Magnetic moments of Sc2Co3Ga9 (Cmcm)

The starting structure is that of Y2Ir3Ga9 (Cmcm), with Ir replaced by Co, and Y replaced by Sc.

Method
VASP relaxed the atoms and the lattice in PBE, with PBE PAW potentials (Sc_sv, Co, Ga_d), a 520 eV cutoff, Gaussian smearing of 0.1 eV and 4×4×3 k-points along the computed cell's own vectors. The spins are collinear and spin–orbit coupling is left out, so no moment has an orbital part. An atom's moment is the part within a sphere round it, so the atoms' moments needn't add up to the cell's.

Computing times, on virtual CPUs of a shared server
Method | k-points | Work | Runs | Total CPU time
PBE (VASP) | 4×4×3 | 1 cell of 28 atoms, relaxed | 4 | 7 h
A total includes any relaxation, mostly from another method's geometry, and further runs for band edges, spin states, other properties or references, whose cells and meshes can differ.

The PBE formation energy is against the pure elements, each relaxed by the same method, and has no fitted corrections. In a test on known compounds, such values lay typically 0.05 eV per atom from measured enthalpies, and over 0.18 in one case of ten. It doesn't show whether the crystal is stable against other compounds.

Structure
The crystal is orthorhombic (Cmcm). Its 28-atom cell in fractional coordinates:
a, b, c = 7.261, 7.261, 9.238 Å; α, β, γ = 90°, 90°, 60.09°
Sc 0.3316 0.9978 0.25
Sc 0.6684 0.0022 0.75
Sc 0.0022 0.6684 0.25
Sc 0.9978 0.3316 0.75
Co 0.671 0.671 0
Co 0.329 0.329 0
Co 0.329 0.329 0.5
Co 0.671 0.671 0.5
Co 0 0 0
Co 0 0 0.5
Ga 0.8864 0.1136 0.25
Ga 0.1136 0.8864 0.75
Ga 0.666 0.9964 0.0749
Ga 0.334 0.0036 0.9251
Ga 0.334 0.0036 0.5749
Ga 0.0036 0.334 0.4251
Ga 0.666 0.9964 0.4251
Ga 0.9964 0.666 0.5749
Ga 0.9964 0.666 0.9251
Ga 0.0036 0.334 0.0749
Ga 0.6696 0.3304 0.5636
Ga 0.3304 0.6696 0.4364
Ga 0.3304 0.6696 0.0636
Ga 0.6696 0.3304 0.9364
Ga 0.4427 0.3367 0.25
Ga 0.5573 0.6633 0.75
Ga 0.6633 0.5573 0.25
Ga 0.3367 0.4427 0.75

Spin moments in μB, in the same order of atoms:
PBE: 0.00 0.00 0.00 0.00 0.00 0.00 0.00 0.00 0.00 0.00 0.00 0.00 0.00 0.00 0.00 0.00 0.00 0.00 0.00 0.00 0.00 0.00 0.00 0.00 0.00 0.00 0.00 0.00

Results
Net spin moment of the 28-atom cell: PBE gives 0.00 μB
Formation energy: PBE gives −0.452 eV/atom
Volume: PBE gives 15.08 Å³ per atom

In PBE the state given has no atom with a moment of 0.1 μB or more, and no gap or one of under 0.1 eV. Its spins started with sizes of 2.5 μB on Co. The crystal was first relaxed from a start with parallel spins, and two other patterns of signs were then tried at that geometry. Both ended with much the same moments as the first. An order that wasn't tried may lie lower. The relaxation kept the symmetry of the atoms and their starting spins. Any distortions of under 0.02 Å were then averaged out.